Relaxed structures: Ga4C3

One point defect at a time was put into Ga4C3: C vacancy (4-fold site); C vacancy (6-fold site); C interstitial. The perfect cell has 28 atoms. Its lattice was held, and the atoms relaxed.

Ga4C3 (R-3m), relaxed in PBEsol (GPAW):
{"group": "R-3m", "cell": {"a": 3.409, "c": 26.353}, "sites": [["C", "3b", 0, 0, 0.5], ["C", "6c", 0, 0, 0.2815], ["Ga", "6c", 0, 0, 0.2055], ["Ga", "6c", 0, 0, 0.3726]]}

A neutral C vacancy (4-fold site) in Ga4C3 (R-3m), 28-atom cell, relaxed in PBEsol (GPAW):
{"group": "R3m", "cell": {"a": 6.819, "c": 26.353}, "sites": [["C", "3a", 0, 0, 0.001], ["C", "3a", 0, 0, 0.7848], ["C", "9b", 0.1673, 0.3345, 0.1154], ["C", "9b", 0.1673, 0.3346, 0.5531], ["C", "9b", 0.1696, 0.3392, 0.335], ["Ga", "3a", 0, 0, 0.1255], ["Ga", "3a", 0, 0, 0.2864], ["Ga", "3a", 0, 0, 0.7082], ["Ga", "3a", 0, 0, 0.8726], ["Ga", "9b", 0.0004, 0.5002, 0.128], ["Ga", "9b", 0.0033, 0.5016, 0.2961], ["Ga", "9b", 0.0053, 0.5026, 0.8725], ["Ga", "9b", 0.1704, 0.3409, 0.0379]]}

A neutral C vacancy (6-fold site) in Ga4C3 (R-3m), 28-atom cell, relaxed in PBEsol (GPAW):
{"group": "R-3m", "cell": {"a": 6.819, "c": 26.353}, "sites": [["C", "6c", 0, 0, 0.2184], ["C", "9e", 0, 0.5, 0], ["C", "18h", 0.001, 0.5005, 0.7802], ["Ga", "6c", 0, 0, 0.1278], ["Ga", "6c", 0, 0, 0.2947], ["Ga", "18h", 0.0011, 0.5005, 0.1257], ["Ga", "18h", 0.0039, 0.5019, 0.7034]]}

A neutral C interstitial in Ga4C3 (R-3m), 28-atom cell, relaxed in PBEsol (GPAW):
29
Lattice="6.8187 0 0 -3.4094 -5.9052 0 3.4094 1.9684 -8.7844" pbc="T T T"
C 5.114 -0.984 -8.758
Ga 1.692 -2.96 -8.184
Ga 5.122 -2.995 -7.755
Ga 3.377 0.028 -7.755
Ga 6.853 0.02 -7.737
C 1.305 -3.183 -6.332
C 5.104 -2.909 -5.773
C 3.442 -0.03 -5.773
C 6.811 -0.004 -5.749
Ga -0.175 -4.038 -5.345
Ga 3.577 -4.014 -5.259
C 2.03 -2.765 -5.318
Ga 5.126 -0.977 -5.322
Ga 1.722 -0.8 -5.259
Ga 1.742 -2.931 -3.299
Ga 5.125 -2.948 -3.217
Ga 3.419 0.008 -3.217
Ga 6.812 -0.004 -3.162
C 0.026 -3.922 -3.073
C 5.11 -0.987 -3.083
C 3.435 -3.944 -2.965
C 1.712 -0.958 -2.965
Ga 5.096 -0.995 -1.067
Ga 0.087 -3.887 -1.043
Ga 3.324 -3.898 -0.986
Ga 1.696 -1.077 -0.986
C 5.128 -2.9 -0.07
C 6.712 -0.062 -0.117
C 3.462 -0.014 -0.07
